Relaxed structures: La6LuScO2

Biaxial strain was applied to La6LuScO2 in the (001) plane. Positive strain is tensile. The atoms and the rest of the lattice relaxed, so that the only stress is the imposed one.

La6LuScO2 (Fm-3m), relaxed in r2SCAN+D3(BJ) (our DFT code):
{"group": "Fm-3m", "cell": {"a": 10.228}, "sites": [["La", "24d", 0, 0.25, 0.25], ["Lu", "4a", 0, 0, 0], ["O", "8c", 0.25, 0.25, 0.25], ["Sc", "4b", 0, 0, 0.5]]}

La6LuScO2 (Fm-3m), relaxed in HISS+SOC (our DFT code):
{"group": "Fm-3m", "cell": {"a": 10.353}, "sites": [["La", "24d", 0, 0.25, 0.25], ["Lu", "4a", 0, 0, 0], ["O", "8c", 0.25, 0.25, 0.25], ["Sc", "4b", 0, 0, 0.5]]}

La6LuScO2 (Fm-3m), relaxed in HSE06 (our DFT code):
{"group": "Fm-3m", "cell": {"a": 10.307}, "sites": [["La", "24d", 0, 0.25, 0.25], ["Lu", "4a", 0, 0, 0], ["O", "8c", 0.25, 0.25, 0.25], ["Sc", "4b", 0, 0, 0.5]]}

La6LuScO2 (Fm-3m), -1% biaxial strain in the (001) plane, relaxed in r2SCAN (our DFT code):
{"group": "I4/mmm", "cell": {"a": 7.205, "c": 10.387}, "sites": [["La", "4c", 0, 0.5, 0], ["La", "8f", 0.25, 0.25, 0.25], ["Lu", "2a", 0, 0, 0], ["O", "4d", 0, 0.5, 0.25], ["Sc", "2b", 0, 0, 0.5]]}

La6LuScO2 (Fm-3m), -1% biaxial strain in the (001) plane, relaxed in PBEsol (our DFT code):
{"group": "I4/mmm", "cell": {"a": 7.073, "c": 10.189}, "sites": [["La", "4c", 0, 0.5, 0], ["La", "8f", 0.25, 0.25, 0.25], ["Lu", "2a", 0, 0, 0], ["O", "4d", 0, 0.5, 0.25], ["Sc", "2b", 0, 0, 0.5]]}

La6LuScO2 (Fm-3m), -1% biaxial strain in the (001) plane, relaxed in rMS-RPBEl (VASP):
{"group": "I4/mmm", "cell": {"a": 7.195, "c": 10.378}, "sites": [["La", "4c", 0, 0.5, 0], ["La", "8f", 0.25, 0.25, 0.25], ["Lu", "2a", 0, 0, 0], ["O", "4d", 0, 0.5, 0.25], ["Sc", "2b", 0, 0, 0.5]]}

La6LuScO2 (Fm-3m), -1% biaxial strain in the (001) plane, relaxed in r2SCAN+D3(BJ) (our DFT code):
{"group": "I4/mmm", "cell": {"a": 7.16, "c": 10.316}, "sites": [["La", "4c", 0, 0.5, 0], ["La", "8f", 0.25, 0.25, 0.25], ["Lu", "2a", 0, 0, 0], ["O", "4d", 0, 0.5, 0.25], ["Sc", "2b", 0, 0, 0.5]]}

La6LuScO2 (Fm-3m), -1% biaxial strain in the (001) plane, relaxed in HISS+SOC (our DFT code):
{"group": "I4/mmm", "cell": {"a": 7.247, "c": 10.447}, "sites": [["La", "4c", 0, 0.5, 0], ["La", "8f", 0.25, 0.25, 0.25], ["Lu", "2a", 0, 0, 0], ["O", "4d", 0, 0.5, 0.25], ["Sc", "2b", 0, 0, 0.5]]}

La6LuScO2 (Fm-3m), -1% biaxial strain in the (001) plane, relaxed in HSE06 (our DFT code):
{"group": "I4/mmm", "cell": {"a": 7.215, "c": 10.4}, "sites": [["La", "4c", 0, 0.5, 0], ["La", "8f", 0.25, 0.25, 0.25], ["Lu", "2a", 0, 0, 0], ["O", "4d", 0, 0.5, 0.25], ["Sc", "2b", 0, 0, 0.5]]}

La6LuScO2 (Fm-3m), -0.5% biaxial strain in the (001) plane, relaxed in r2SCAN (our DFT code):
{"group": "I4/mmm", "cell": {"a": 7.241, "c": 10.339}, "sites": [["La", "4c", 0, 0.5, 0], ["La", "8f", 0.25, 0.25, 0.25], ["Lu", "2a", 0, 0, 0], ["O", "4d", 0, 0.5, 0.25], ["Sc", "2b", 0, 0, 0.5]]}

La6LuScO2 (Fm-3m), -0.5% biaxial strain in the (001) plane, relaxed in PBEsol (our DFT code):
{"group": "I4/mmm", "cell": {"a": 7.109, "c": 10.146}, "sites": [["La", "4c", 0, 0.5, 0], ["La", "8f", 0.25, 0.25, 0.25], ["Lu", "2a", 0, 0, 0], ["O", "4d", 0, 0.5, 0.25], ["Sc", "2b", 0, 0, 0.5]]}

La6LuScO2 (Fm-3m), -0.5% biaxial strain in the (001) plane, relaxed in rMS-RPBEl (VASP):
{"group": "I4/mmm", "cell": {"a": 7.231, "c": 10.327}, "sites": [["La", "4c", 0, 0.5, 0], ["La", "8f", 0.25, 0.25, 0.25], ["Lu", "2a", 0, 0, 0], ["O", "4d", 0, 0.5, 0.25], ["Sc", "2b", 0, 0, 0.5]]}

La6LuScO2 (Fm-3m), -0.5% biaxial strain in the (001) plane, relaxed in r2SCAN+D3(BJ) (our DFT code):
{"group": "I4/mmm", "cell": {"a": 7.196, "c": 10.271}, "sites": [["La", "4c", 0, 0.5, 0], ["La", "8f", 0.25, 0.25, 0.25], ["Lu", "2a", 0, 0, 0], ["O", "4d", 0, 0.5, 0.25], ["Sc", "2b", 0, 0, 0.5]]}

La6LuScO2 (Fm-3m), -0.5% biaxial strain in the (001) plane, relaxed in HISS+SOC (our DFT code):
{"group": "I4/mmm", "cell": {"a": 7.284, "c": 10.399}, "sites": [["La", "4c", 0, 0.5, 0], ["La", "8f", 0.25, 0.25, 0.25], ["Lu", "2a", 0, 0, 0], ["O", "4d", 0, 0.5, 0.25], ["Sc", "2b", 0, 0, 0.5]]}

La6LuScO2 (Fm-3m), -0.5% biaxial strain in the (001) plane, relaxed in HSE06 (our DFT code):
{"group": "I4/mmm", "cell": {"a": 7.252, "c": 10.353}, "sites": [["La", "4c", 0, 0.5, 0], ["La", "8f", 0.25, 0.25, 0.25], ["Lu", "2a", 0, 0, 0], ["O", "4d", 0, 0.5, 0.25], ["Sc", "2b", 0, 0, 0.5]]}

La6LuScO2 (Fm-3m), +0.5% biaxial strain in the (001) plane, relaxed in r2SCAN (our DFT code):
{"group": "I4/mmm", "cell": {"a": 7.314, "c": 10.248}, "sites": [["La", "4c", 0, 0.5, 0], ["La", "8f", 0.25, 0.25, 0.25], ["Lu", "2a", 0, 0, 0], ["O", "4d", 0, 0.5, 0.25], ["Sc", "2b", 0, 0, 0.5]]}

La6LuScO2 (Fm-3m), +0.5% biaxial strain in the (001) plane, relaxed in PBEsol (our DFT code):
{"group": "I4/mmm", "cell": {"a": 7.181, "c": 10.064}, "sites": [["La", "4c", 0, 0.5, 0], ["La", "8f", 0.25, 0.25, 0.25], ["Lu", "2a", 0, 0, 0], ["O", "4d", 0, 0.5, 0.25], ["Sc", "2b", 0, 0, 0.5]]}

La6LuScO2 (Fm-3m), +0.5% biaxial strain in the (001) plane, relaxed in rMS-RPBEl (VASP):
{"group": "I4/mmm", "cell": {"a": 7.304, "c": 10.233}, "sites": [["La", "4c", 0, 0.5, 0], ["La", "8f", 0.25, 0.25, 0.25], ["Lu", "2a", 0, 0, 0], ["O", "4d", 0, 0.5, 0.25], ["Sc", "2b", 0, 0, 0.5]]}

La6LuScO2 (Fm-3m), +0.5% biaxial strain in the (001) plane, relaxed in r2SCAN+D3(BJ) (our DFT code):
{"group": "I4/mmm", "cell": {"a": 7.268, "c": 10.185}, "sites": [["La", "4c", 0, 0.5, 0], ["La", "8f", 0.25, 0.25, 0.25], ["Lu", "2a", 0, 0, 0], ["O", "4d", 0, 0.5, 0.25], ["Sc", "2b", 0, 0, 0.5]]}

La6LuScO2 (Fm-3m), +0.5% biaxial strain in the (001) plane, relaxed in HISS+SOC (our DFT code):
{"group": "I4/mmm", "cell": {"a": 7.357, "c": 10.307}, "sites": [["La", "4c", 0, 0.5, 0], ["La", "8f", 0.25, 0.25, 0.25], ["Lu", "2a", 0, 0, 0], ["O", "4d", 0, 0.5, 0.25], ["Sc", "2b", 0, 0, 0.5]]}

La6LuScO2 (Fm-3m), +0.5% biaxial strain in the (001) plane, relaxed in HSE06 (our DFT code):
{"group": "I4/mmm", "cell": {"a": 7.325, "c": 10.262}, "sites": [["La", "4c", 0, 0.5, 0], ["La", "8f", 0.25, 0.25, 0.25], ["Lu", "2a", 0, 0, 0], ["O", "4d", 0, 0.5, 0.25], ["Sc", "2b", 0, 0, 0.5]]}

La6LuScO2 (Fm-3m), +1% biaxial strain in the (001) plane, relaxed in r2SCAN (our DFT code):
{"group": "I4/mmm", "cell": {"a": 7.351, "c": 10.203}, "sites": [["La", "4c", 0, 0.5, 0], ["La", "8f", 0.25, 0.25, 0.25], ["Lu", "2a", 0, 0, 0], ["O", "4d", 0, 0.5, 0.25], ["Sc", "2b", 0, 0, 0.5]]}

La6LuScO2 (Fm-3m), +1% biaxial strain in the (001) plane, relaxed in PBEsol (our DFT code):
{"group": "I4/mmm", "cell": {"a": 7.216, "c": 10.024}, "sites": [["La", "4c", 0, 0.5, 0], ["La", "8f", 0.25, 0.25, 0.25], ["Lu", "2a", 0, 0, 0], ["O", "4d", 0, 0.5, 0.25], ["Sc", "2b", 0, 0, 0.5]]}

La6LuScO2 (Fm-3m), +1% biaxial strain in the (001) plane, relaxed in rMS-RPBEl (VASP):
{"group": "I4/mmm", "cell": {"a": 7.34, "c": 10.193}, "sites": [["La", "4c", 0, 0.5, 0], ["La", "8f", 0.25, 0.25, 0.25], ["Lu", "2a", 0, 0, 0], ["O", "4d", 0, 0.5, 0.25], ["Sc", "2b", 0, 0, 0.5]]}

La6LuScO2 (Fm-3m), +1% biaxial strain in the (001) plane, relaxed in r2SCAN+D3(BJ) (our DFT code):
{"group": "I4/mmm", "cell": {"a": 7.304, "c": 10.143}, "sites": [["La", "4c", 0, 0.5, 0], ["La", "8f", 0.25, 0.25, 0.25], ["Lu", "2a", 0, 0, 0], ["O", "4d", 0, 0.5, 0.25], ["Sc", "2b", 0, 0, 0.5]]}

La6LuScO2 (Fm-3m), +1% biaxial strain in the (001) plane, relaxed in HISS+SOC (our DFT code):
{"group": "I4/mmm", "cell": {"a": 7.394, "c": 10.262}, "sites": [["La", "4c", 0, 0.5, 0], ["La", "8f", 0.25, 0.25, 0.25], ["Lu", "2a", 0, 0, 0], ["O", "4d", 0, 0.5, 0.25], ["Sc", "2b", 0, 0, 0.5]]}

La6LuScO2 (Fm-3m), +1% biaxial strain in the (001) plane, relaxed in HSE06 (our DFT code):
{"group": "I4/mmm", "cell": {"a": 7.361, "c": 10.218}, "sites": [["La", "4c", 0, 0.5, 0], ["La", "8f", 0.25, 0.25, 0.25], ["Lu", "2a", 0, 0, 0], ["O", "4d", 0, 0.5, 0.25], ["Sc", "2b", 0, 0, 0.5]]}

La6LuScO2 (Fm-3m), +1% biaxial strain in the (001) plane, other dimensions held, relaxed in r2SCAN (our DFT code):
{"group": "I4/mmm", "cell": {"a": 7.351, "c": 10.292}, "sites": [["La", "4c", 0, 0.5, 0], ["La", "8f", 0.25, 0.25, 0.25], ["Lu", "2a", 0, 0, 0], ["O", "4d", 0, 0.5, 0.25], ["Sc", "2b", 0, 0, 0.5]]}

La6LuScO2 (Fm-3m), +1% biaxial strain in the (001) plane, other dimensions held, relaxed in PBEsol (our DFT code):
{"group": "I4/mmm", "cell": {"a": 7.216, "c": 10.104}, "sites": [["La", "4c", 0, 0.5, 0], ["La", "8f", 0.25, 0.25, 0.25], ["Lu", "2a", 0, 0, 0], ["O", "4d", 0, 0.5, 0.25], ["Sc", "2b", 0, 0, 0.5]]}

La6LuScO2 (Fm-3m), +1% biaxial strain in the (001) plane, other dimensions held, relaxed in rMS-RPBEl (VASP):
{"group": "I4/mmm", "cell": {"a": 7.34, "c": 10.278}, "sites": [["La", "4c", 0, 0.5, 0], ["La", "8f", 0.25, 0.25, 0.25], ["Lu", "2a", 0, 0, 0], ["O", "4d", 0, 0.5, 0.25], ["Sc", "2b", 0, 0, 0.5]]}

La6LuScO2 (Fm-3m), +1% biaxial strain in the (001) plane, other dimensions held, relaxed in r2SCAN+D3(BJ) (our DFT code):
{"group": "I4/mmm", "cell": {"a": 7.304, "c": 10.228}, "sites": [["La", "4c", 0, 0.5, 0], ["La", "8f", 0.25, 0.25, 0.25], ["Lu", "2a", 0, 0, 0], ["O", "4d", 0, 0.5, 0.25], ["Sc", "2b", 0, 0, 0.5]]}

La6LuScO2 (Fm-3m), +1% biaxial strain in the (001) plane, other dimensions held, relaxed in HISS+SOC (our DFT code):
{"group": "I4/mmm", "cell": {"a": 7.394, "c": 10.353}, "sites": [["La", "4c", 0, 0.5, 0], ["La", "8f", 0.25, 0.25, 0.25], ["Lu", "2a", 0, 0, 0], ["O", "4d", 0, 0.5, 0.25], ["Sc", "2b", 0, 0, 0.5]]}

La6LuScO2 (Fm-3m), +1% biaxial strain in the (001) plane, other dimensions held, relaxed in HSE06 (our DFT code):
{"group": "I4/mmm", "cell": {"a": 7.361, "c": 10.307}, "sites": [["La", "4c", 0, 0.5, 0], ["La", "8f", 0.25, 0.25, 0.25], ["Lu", "2a", 0, 0, 0], ["O", "4d", 0, 0.5, 0.25], ["Sc", "2b", 0, 0, 0.5]]}
